Crystal record: NbNiP (Pnma)

The starting structure is Materials Project mp-20932.

Method
VASP relaxed the atoms and the lattice in PBE, with PBE PAW potentials (P, Ni_pv, Nb_pv), a 520 eV cutoff, Gaussian smearing of 0.1 eV and 4×7×4 k-points along the computed cell's own vectors. The spins are collinear and spin–orbit coupling is left out, so no moment has an orbital part. An atom's moment is the part within a sphere round it, so the atoms' moments needn't add up to the cell's.

Computing times, on virtual CPUs of a shared Intel Xeon server
Method | k-points | Work | Runs | Total CPU time
PBE (VASP) | 4×7×4 | 1 cell of 12 atoms, relaxed | 6 | 3.5 h
A total includes any relaxation, mostly from another method's geometry, and further runs for band edges, spin states, other properties or references, whose cells and meshes can differ.

The PBE formation energy is against the pure elements, each relaxed by the same method, and has no fitted corrections. In a test on known compounds, such values lay typically 0.05 eV per atom from measured enthalpies, and over 0.18 in one case of ten. It doesn't show whether the crystal is stable against other compounds.

Structure
The crystal is orthorhombic (Pnma). Its 12-atom cell in JSON:
{"lattice_angstrom": [[6.1412, 0.0, 0.0], [0.0, 3.6016, 0.0], [0.0, 0.0, 7.1138]], "species": ["P", "P", "P", "P", "Ni", "Ni", "Ni", "Ni", "Nb", "Nb", "Nb", "Nb"], "fractional": [[0.7815, 0.25, 0.3782], [0.2815, 0.25, 0.1218], [0.2185, 0.75, 0.6218], [0.7185, 0.75, 0.8782], [0.351, 0.75, 0.9328], [0.149, 0.25, 0.4328], [0.851, 0.75, 0.5672], [0.649, 0.25, 0.0672], [0.5222, 0.25, 0.6675], [0.0222, 0.25, 0.8325], [0.9778, 0.75, 0.1675], [0.4778, 0.75, 0.3325]]}

Spin moments in μB, in the same order of atoms:
PBE: 0.00 0.00 0.00 0.00 0.00 0.00 0.00 0.00 0.00 0.00 0.00 0.00

Results
Net spin moment of the 12-atom cell: PBE gives 0.00 μB
Formation energy: PBE gives −0.849 eV/atom
Volume: PBE gives 13.11 Å³ per atom

In PBE the state given has no atom with a moment of 0.1 μB or more, and no gap or one of under 0.1 eV. Its spins started with sizes of 1.5 μB on Ni. The crystal was first relaxed from a start with parallel spins, and two other patterns of signs were then tried at that geometry. Both ended with much the same moments as the first. An order that wasn't tried may lie lower. The relaxation kept the symmetry of the atoms and their starting spins. Any distortions of under 0.02 Å were then averaged out.